Relaxed structures: Al2S2ClBr

Biaxial strain was applied to Al2S2ClBr in the (010) plane. Positive strain is tensile. Indices refer to the conventional cell of the ordered crystal (Cm). The atoms and the rest of the lattice relaxed, so that the only stress is the imposed one.

Al2S2ClBr (Cm), -1.2% biaxial strain in the (010) plane, relaxed in HSE06+D3 (VASP):
{"group": "Cm", "cell": {"a": 13.958, "b": 3.679, "c": 6.656, "beta": 113.87}, "sites": [["Al", "2a", 0.0002, 0, 0.9802], ["Al", "2a", 0.1494, 0.5, 0.8842], ["Br", "2a", 0.4351, 0.5, 0.2378], ["Cl", "2a", 0.2106, 0.5, 0.6449], ["S", "2a", 0.1803, 0, 0.1062], ["S", "2a", 0.4685, 0, 0.7582]]}

Al2S2ClBr (Cm), -1.2% biaxial strain in the (010) plane, relaxed in rVV10 (VASP):
{"group": "Cm", "cell": {"a": 13.729, "b": 3.721, "c": 6.489, "beta": 117.58}, "sites": [["Al", "2a", 0.1528, 0.5, 0.8878], ["Al", "2a", 0.496, 0.5, 0.9747], ["Br", "2a", 0.4374, 0.5, 0.2509], ["Cl", "2a", 0.2104, 0.5, 0.6353], ["S", "2a", 0.1871, 0, 0.1227], ["S", "2a", 0.4604, 0, 0.7401]]}

Al2S2ClBr (Cm), -1.2% biaxial strain in the (010) plane, relaxed in r2SCAN+D3(BJ) (our DFT code):
{"group": "Cm", "cell": {"a": 13.7, "b": 3.684, "c": 6.525, "beta": 116.87}, "sites": [["Al", "2a", 0.1517, 0.5, 0.8885], ["Al", "2a", 0.4973, 0.5, 0.9748], ["Br", "2a", 0.4376, 0.5, 0.2437], ["Cl", "2a", 0.2098, 0.5, 0.6411], ["S", "2a", 0.1855, 0, 0.1184], ["S", "2a", 0.4624, 0, 0.745]]}

Al2S2ClBr (Cm), +1.2% biaxial strain in the (010) plane, relaxed in HSE06+D3 (VASP):
{"group": "Cm", "cell": {"a": 14.297, "b": 3.667, "c": 6.817, "beta": 113.87}, "sites": [["Al", "2a", 0.0023, 0, 0.9812], ["Al", "2a", 0.1473, 0.5, 0.8836], ["Br", "2a", 0.4378, 0.5, 0.231], ["Cl", "2a", 0.2076, 0.5, 0.6512], ["S", "2a", 0.1785, 0, 0.1022], ["S", "2a", 0.4707, 0, 0.7625]]}

Al2S2ClBr (Cm), +1.2% biaxial strain in the (010) plane, relaxed in rVV10 (VASP):
{"group": "Cm", "cell": {"a": 14.063, "b": 3.695, "c": 6.647, "beta": 117.58}, "sites": [["Al", "2a", 0.1509, 0.5, 0.887], ["Al", "2a", 0.4983, 0.5, 0.9763], ["Br", "2a", 0.4386, 0.5, 0.2424], ["Cl", "2a", 0.2082, 0.5, 0.6425], ["S", "2a", 0.1854, 0, 0.1197], ["S", "2a", 0.4628, 0, 0.7435]]}

Al2S2ClBr (Cm), +1.2% biaxial strain in the (010) plane, relaxed in r2SCAN+D3(BJ) (our DFT code):
{"group": "Cm", "cell": {"a": 14.033, "b": 3.665, "c": 6.684, "beta": 116.87}, "sites": [["Al", "2a", 0.1496, 0.5, 0.8874], ["Al", "2a", 0.4997, 0.5, 0.9766], ["Br", "2a", 0.4392, 0.5, 0.2358], ["Cl", "2a", 0.2073, 0.5, 0.6478], ["S", "2a", 0.1838, 0, 0.1147], ["S", "2a", 0.4647, 0, 0.7492]]}

Al2S2ClBr (Cm), +2.4% biaxial strain in the (010) plane, relaxed in HSE06+D3 (VASP):
{"group": "Cm", "cell": {"a": 14.466, "b": 3.663, "c": 6.898, "beta": 113.87}, "sites": [["Al", "2a", 0.3537, 0, 0.1165], ["Al", "2a", 0.4967, 0.5, 0.0186], ["Br", "2a", 0.0609, 0, 0.7724], ["Cl", "2a", 0.2938, 0, 0.3457], ["S", "2a", 0.0282, 0.5, 0.2355], ["S", "2a", 0.3225, 0.5, 0.8998]]}

Al2S2ClBr (Cm), +2.4% biaxial strain in the (010) plane, relaxed in rVV10 (VASP):
{"group": "Cm", "cell": {"a": 14.229, "b": 3.686, "c": 6.726, "beta": 117.58}, "sites": [["Al", "2a", 0.15, 0.5, 0.8867], ["Al", "2a", 0.4994, 0.5, 0.9769], ["Br", "2a", 0.4394, 0.5, 0.2384], ["Cl", "2a", 0.207, 0.5, 0.646], ["S", "2a", 0.1845, 0, 0.1179], ["S", "2a", 0.464, 0, 0.7455]]}

Al2S2ClBr (Cm), +2.4% biaxial strain in the (010) plane, relaxed in r2SCAN+D3(BJ) (our DFT code):
{"group": "Cm", "cell": {"a": 14.199, "b": 3.659, "c": 6.763, "beta": 116.87}, "sites": [["Al", "2a", 0.0008, 0, 0.9772], ["Al", "2a", 0.1486, 0.5, 0.8871], ["Br", "2a", 0.4402, 0.5, 0.232], ["Cl", "2a", 0.206, 0.5, 0.6511], ["S", "2a", 0.1829, 0, 0.1127], ["S", "2a", 0.4658, 0, 0.7513]]}

Al2S2ClBr (Cm), +2.4% biaxial strain in the (010) plane, other dimensions held, relaxed in HSE06+D3 (VASP):
{"group": "Cm", "cell": {"a": 14.466, "b": 3.672, "c": 6.898, "beta": 113.87}, "sites": [["Al", "2a", 0.0033, 0, 0.9812], ["Al", "2a", 0.1463, 0.5, 0.8836], ["Br", "2a", 0.4392, 0.5, 0.2275], ["Cl", "2a", 0.2062, 0.5, 0.6545], ["S", "2a", 0.1774, 0, 0.0997], ["S", "2a", 0.4718, 0, 0.765]]}

Al2S2ClBr (Cm), +2.4% biaxial strain in the (010) plane, other dimensions held, relaxed in rVV10 (VASP):
{"group": "Cm", "cell": {"a": 14.229, "b": 3.707, "c": 6.726, "beta": 117.58}, "sites": [["Al", "2a", 0.1499, 0.5, 0.8866], ["Al", "2a", 0.4994, 0.5, 0.977], ["Br", "2a", 0.4395, 0.5, 0.2387], ["Cl", "2a", 0.2069, 0.5, 0.6458], ["S", "2a", 0.1844, 0, 0.1166], ["S", "2a", 0.4641, 0, 0.7468]]}

Al2S2ClBr (Cm), +2.4% biaxial strain in the (010) plane, other dimensions held, relaxed in r2SCAN+D3(BJ) (our DFT code):
{"group": "Cm", "cell": {"a": 14.199, "b": 3.673, "c": 6.763, "beta": 116.87}, "sites": [["Al", "2a", 0.3515, 0, 0.1128], ["Al", "2a", 0.4992, 0.5, 0.0229], ["Br", "2a", 0.0598, 0, 0.7679], ["Cl", "2a", 0.294, 0, 0.3489], ["S", "2a", 0.0341, 0.5, 0.2478], ["S", "2a", 0.3172, 0.5, 0.8881]]}
